Relaxed structures: BaMgAgGa

In BaMgAgGa, a fraction x of the Ga atoms was replaced by Al. Every composition used one cell of 16 atoms with 4 of these sites, and the atoms and the lattice relaxed.

Ba4Mg4Ag4AlGa3 (R3m), relaxed in PBEsol (VASP):
{"group": "R3m", "cell": {"a": 9.411, "c": 17.303}, "sites": [["Ag", "3a", 0, 0, 0.1909], ["Ag", "9b", 0.1685, 0.3371, 0.5206], ["Al", "3a", 0, 0, 0.8037], ["Ba", "3a", 0, 0, 0.0028], ["Ba", "9b", 0.0016, 0.5008, 0.9988], ["Ga", "9b", 0.1674, 0.3348, 0.1327], ["Mg", "3a", 0, 0, 0.5037], ["Mg", "9b", 0.1689, 0.3377, 0.8373]]}

Ba2Mg2Ag2AlGa (Pm), relaxed in r2SCAN (VASP):
{"group": "Pm", "cell": {"a": 6.539, "b": 4.748, "c": 8.078, "beta": 112.51}, "sites": [["Ag", "1a", 0.636, 0, 0.1881], ["Ag", "1b", 0.1181, 0.5, 0.6838], ["Al", "1b", 0.8864, 0.5, 0.3043], ["Ba", "1a", 0.0035, 0, 0.9963], ["Ba", "1b", 0.4966, 0.5, 0.5049], ["Ga", "1a", 0.4021, 0, 0.8016], ["Mg", "1a", 0.9981, 0, 0.5083], ["Mg", "1b", 0.4895, 0.5, 0.9975]]}

Ba2Mg2Ag2AlGa (Pm), relaxed in PBEsol (VASP):
{"group": "Pm", "cell": {"a": 6.405, "b": 4.715, "c": 7.951, "beta": 111.67}, "sites": [["Ag", "1a", 0.6334, 0, 0.1887], ["Ag", "1b", 0.1186, 0.5, 0.6847], ["Al", "1b", 0.892, 0.5, 0.3016], ["Ba", "1a", 0.0035, 0, 0.9959], ["Ba", "1b", 0.499, 0.5, 0.5039], ["Ga", "1a", 0.4045, 0, 0.8002], ["Mg", "1a", 0.9942, 0, 0.5096], ["Mg", "1b", 0.4854, 0.5, 0.0003]]}

Ba4Mg4Ag4Al3Ga (R3m), relaxed in PBEsol (VASP):
{"group": "R3m", "cell": {"a": 9.441, "c": 17.495}, "sites": [["Ag", "3a", 0, 0, 0.6828], ["Ag", "9b", 0.0039, 0.5019, 0.6863], ["Al", "9b", 0.0017, 0.5009, 0.3025], ["Ba", "3a", 0, 0, 0.496], ["Ba", "9b", 0.1678, 0.3356, 0.8336], ["Ga", "3a", 0, 0, 0.2975], ["Mg", "3a", 0, 0, 0.0066], ["Mg", "9b", 0.0047, 0.5024, 0.0064]]}

BaMgAgAl (R3m), relaxed in r2SCAN (VASP):
{"group": "R3m", "cell": {"a": 4.762, "c": 18.013}, "sites": [["Ag", "3a", 0, 0, 0.8167], ["Al", "3a", 0, 0, 0.196], ["Ba", "3a", 0, 0, 0.0004], ["Mg", "3a", 0, 0, 0.4944]]}

BaMgAgAl (R3m), relaxed in PBEsol (VASP):
{"group": "R3m", "cell": {"a": 4.725, "c": 17.608}, "sites": [["Ag", "3a", 0, 0, 0.8162], ["Al", "3a", 0, 0, 0.1984], ["Ba", "3a", 0, 0, 0.0012], ["Mg", "3a", 0, 0, 0.4918]]}
